Crystal record: TiHf5NiPt (Pmm2)

This crystal was derived from TiTa5Pt2 (P-4m2) by replacing 50% of the Pt by Ni in an ordered pattern, then replacing Ta by Hf.

Method
Structure relaxed by r2SCAN in our DFT code. Relaxed separately: the hybrid HSE06 (our DFT code), PBEsol (our DFT code) and the machine-learned potential SevenNet-0.

Computing times, on virtual CPUs of a shared AMD EPYC server
Method | k-points | One run
r2SCAN (our DFT code) | 7×7×7 | 3.1 min on 1 CPU
r2SCAN (VASP) | 7×7×7 | not given
PBEsol (our DFT code) | 7×7×7 | 1.8 min on 1 CPU
r2SCAN+rVV10 (our DFT code) | 7×7×7 | 3.3 min on 2 CPUs
HSE06 (our DFT code) | 6×6×6 | 1.8 min on 8 CPUs
SevenNet-0 | n/a | under 1 s on 1 CPU
PBEsol+DMFT (w2dynamics) | 8×6×6 | not given
One run is the wall time to compute the 8-atom cell from scratch, at fixed geometry with those k-points, plus any analysis of its bands, orbitals and charges, which differs between methods. DMFT's k-points and times are for primitive cells, which can have fewer atoms, and one run covers its bands and all the iterations of its loop.

A machine-learned potential finds that this structure, once disturbed, distorts and gains at least 9 meV per atom. The properties listed below are for a state with no moment on Ni. HSE06 tends to make a metal's bands too wide and its moments too large, so a GGA is often nearer to measurement. The density of states is a broadened average over interpolated bands, and can be 20% or more from the value at the Fermi level itself.

Properties
Property | r2SCAN | HSE06 | PBEsol | SevenNet-0
Formation energy (eV/atom) | −0.291 | −0.244 | −0.306 | −0.312
Volume per atom (Å³) | 18.54 | 18.73 | 18.09 | 18.60
Density of states at E_F (states/eV per atom) | 1.11 | 0.87 | 1.16 | n/a

It has no band gap in r2SCAN. It has none in HSE06 either. Dynamical mean-field theory (PBEsol+DMFT in w2dynamics; U = 8.5 eV and J = 0.93 eV on Ni d; U = 3.7 eV and J = 0.57 eV on Ti d) describes the paramagnet at 600 K. Such results depend on U and J. The paramagnet is a Fermi liquid. It has a mass enhancement of 1.1 and no large unscreened d moment.

Stability
At 0 K, SevenNet-0 finds it unstable, with imaginary vibration at the zone centre (down to 49i cm⁻¹).

Structure
The crystal is orthorhombic (Pmm2). Its primitive cell in fractional coordinates:
a, b, c = 5.351, 5.328, 5.202 Å; α, β, γ = 90°, 90°, 90°
Ti 0 0 0.9998
Hf 0 0 0.5031
Hf 0.5 0.2468 0.2458
Hf 0.2504 0.5 0.7533
Hf 0.5 0.7532 0.2458
Hf 0.7496 0.5 0.7533
Ni 0.5 0 0.7459
Pt 0 0.5 0.2529